Crystal record: Ti6AgSe8 (R-3)

This crystal was modelled from Mo6AgSe8 (R-3) by replacing Mo by Cr, then replacing Cr by Ti.

Method
The DFT code relaxed the cell in r2SCAN, with the DFT code's soft PAW datasets, plane waves to 500 eV, Gaussian smearing of 0.1 eV. A copy was also relaxed with the hybrid HSE06, PBEsol and the machine-learned potential SevenNet-l3i5.

Computing times, on virtual CPUs of a shared AMD EPYC server
Method | k-points | One run
r2SCAN | 5×5×5 | 71 s on 1 CPU
PBEsol | 5×5×5 | 59 s on 1 CPU
r2SCAN (second run) | 5×5×5 | 55 s on 1 CPU
HSE06 | 5×5×5 | 83 s on 12 CPUs
SevenNet-l3i5 | n/a | under 1 s on 1 CPU
PBEsol+DMFT (w2dynamics) | 6×6×6 | not given
One run is the wall time to compute the 15-atom cell from scratch, at fixed geometry with those k-points, plus any analysis of its bands, orbitals and charges, which differs between methods. DMFT's k-points and times are for primitive cells, which can have fewer atoms, and one run covers its bands and all the iterations of its loop.

HSE06 tends to make a metal's bands too wide and its moments too large, so a GGA is often nearer to measurement. The density of states is a broadened average over interpolated bands, and can be 20% or more from the value at the Fermi level itself.

Properties
Property | r2SCAN | HSE06 | PBEsol | SevenNet-l3i5
Formation energy (eV/atom) | −1.113 | −1.091 | −0.976 | −0.997
Volume per atom (Å³) | 22.01 | 21.70 | 21.10 | 22.99
Bulk modulus (GPa) | 55 | n/a | 55 | 41
Density of states within 0.4 eV of E_F (states/eV per atom) | 0.81 | 0.45 | 0.88 | n/a
Shear modulus (GPa) | 9 | n/a | 10 | 12
Debye temperature from elasticity (K) | 160 | n/a | 163 | 185
Highest phonon at Γ (cm⁻¹) | n/a | n/a | 307 | 267

It has no band gap in r2SCAN, and the states at the Fermi level are mainly Ti d. It has none in HSE06 either. Dynamical mean-field theory (PBEsol+DMFT in w2dynamics; U = 3.7 eV and J = 0.57 eV on Ti d; a static U of 3 eV on Se p) describes the paramagnet at 600 K. Such results depend on U and J, and some true Mott insulators stay metals. The paramagnet is a Fermi liquid. It has a mass enhancement of 1.4 and no large unscreened d moment.

Stability
At 0 K, PBEsol finds a vibration that is very soft or unstable.

Structure
{"space_group": "R-3 (No. 148, hexagonal axes)", "abc_angstrom": [10.095, 10.095, 11.223], "angles": [90, 90, 120], "sites": [["Se", "6c", 0, 0, 0.2317], ["Se", "18f", 0.0229, 0.3898, 0.2574], ["Ti", "18f", 0.0245, 0.1906, 0.3908], ["Ag", "3a", 0, 0, 0]]}